Relaxed structures: Ta2O5

The amount of F in Ta2O5 was varied, by putting it in place of one O atom (site 2 of 3) in cells of 28, 14 and 7 atoms. In each cell the atoms and the lattice relaxed.

F substituting for O (site 2 of 3) in Ta2O5 (Cmmm), 5% F, relaxed in PBE (VASP):
28
Lattice="0 -7.7626 0 2.0021 -3.8813 6.5793 -7.8064 3.8813 0.0618" pbc="T T T"
O -4.843 -3.881 0.843
O -0.996 -3.881 0.818
O -4.883 0 0.903
O -0.962 0 0.893
O -2.918 -5.815 1.366
Ta -6.807 -3.881 1.44
O -6.822 -1.94 1.387
O -2.918 -1.948 1.366
Ta -2.915 0 1.416
O -6.822 1.94 1.387
Ta -2.911 -3.881 1.481
Ta -6.833 0 1.454
O -6.677 -3.881 3.343
O 0.938 -3.881 3.298
O -2.991 0 3.326
O -2.871 -3.881 3.353
O 0.971 -9.69 5.24
Ta -3.037 -7.763 5.241
Ta 1.166 -7.763 5.201
O 0.971 -5.836 5.24
Ta 0.96 -3.881 5.222
O -2.846 -5.834 5.285
Ta -2.836 -3.881 5.293
O -2.846 -1.928 5.285
F -0.929 -7.763 5.636
O -4.884 -7.763 5.737
O -4.794 -3.881 5.745
O -0.929 -3.881 5.777

F substituting for O (site 2 of 3) in Ta2O5 (Cmmm), 10% F, relaxed in PBE (VASP):
14
Lattice="-4.0567 3.8576 0.0401 -4.0567 -3.8576 0.0401 2.0622 0 6.4055" pbc="T T T"
O -1.052 0 0.913
O -4.998 0 0.98
O -3.028 -1.922 1.162
O -3.028 1.922 1.162
Ta -7.127 0 1.352
Ta -2.994 0 1.482
O -7.064 0 3.261
O -2.992 0 3.314
Ta 1.143 0 5.1
O -3.04 -1.93 5.247
O -3.04 1.93 5.247
Ta -3.144 0 5.315
O -5.059 0 5.437
F -0.993 0 5.467

F substituting for O (site 2 of 3) in Ta2O5 (Cmmm), 20% F, spin-polarized, relaxed in PBE (VASP):
7
Lattice="4.0761 0 -0.0317 0 3.8508 0 -1.9871 0 6.5533" pbc="T T T"
O 3.064 0 0.904
O 1.028 1.925 1.127
Ta 1.03 0 1.463
O 1.045 0 3.294
Ta 1.06 0 5.303
O 1.06 1.925 5.296
F -0.977 0 5.438
